Trigonal AuAgF6 from first principles

AuAgF6 was modelled from AuAgF6 (R-3) by rearranging the Ag and Au atoms into a pattern of space group P3.

Method
Structure relaxed by r2SCAN in the program VASP. Relaxed separately: PBEsol (GPAW) and the machine-learned potential SevenNet-l3i5+D3(BJ).

Computing times, on virtual CPUs of a shared Intel Xeon server
Method | k-points | One run
r2SCAN (VASP) | 4×4×2 | not given
PBEsol (GPAW) | 4×4×2 | 4.2 min on 8 CPUs
HSE06 (VASP) | 3×3×1 | not given
SevenNet-l3i5+D3(BJ) | n/a | 1.1 s on 1 CPU
One run is the wall time to compute the 24-atom cell from scratch, at fixed geometry with those k-points, plus any analysis of its bands, orbitals and charges, which differs between methods.

Structure
data_AuAgF6
_symmetry_space_group_name_H-M 'P3'
_symmetry_Int_Tables_number 143
_cell_length_a 5.681
_cell_length_b 5.681
_cell_length_c 14.353
_cell_angle_alpha 90
_cell_angle_beta 90
_cell_angle_gamma 120
loop_
_atom_site_label
_atom_site_fract_x
_atom_site_fract_y
_atom_site_fract_z
F1 0.3361 0.229 0.4191
F2 0.0111 0.575 0.091
F3 0.2407 0.316 0.7563
F4 0.4426 0.006 0.5853
F5 0.1002 0.3389 0.2528
F6 0.3134 0.074 0.9136
Ag1 0.6667 0.3333 0.0013
Ag2 0.3333 0.6667 0.6686
Au1 0 0 0.3381
Ag3 0.6667 0.3333 0.5041
Au2 0.3333 0.6667 0.171
Au3 0 0 0.8345

Ag has 6 F at 2.02 to 2.20 Å; Au has 6 F at 1.97 to 2.11 Å.

Properties
Property | r2SCAN | PBEsol | SevenNet-l3i5+D3(BJ)
Formation energy (eV/atom) | −1.142 | −0.948 | −1.032
Volume per atom (Å³) | 16.71 | 16.75 | 15.17
Bulk modulus (GPa) | n/a | n/a | 20

It has no band gap in r2SCAN.

Experiment
A sample of this composition has been made, with a cell that fits R-3 (quoted by Mazej et al., 2007).

Stability
At 0 K, SevenNet-l3i5+D3(BJ) finds no imaginary vibration at the zone centre. In r2SCAN another ordering, of space group R-3, lies 54 meV/atom lower.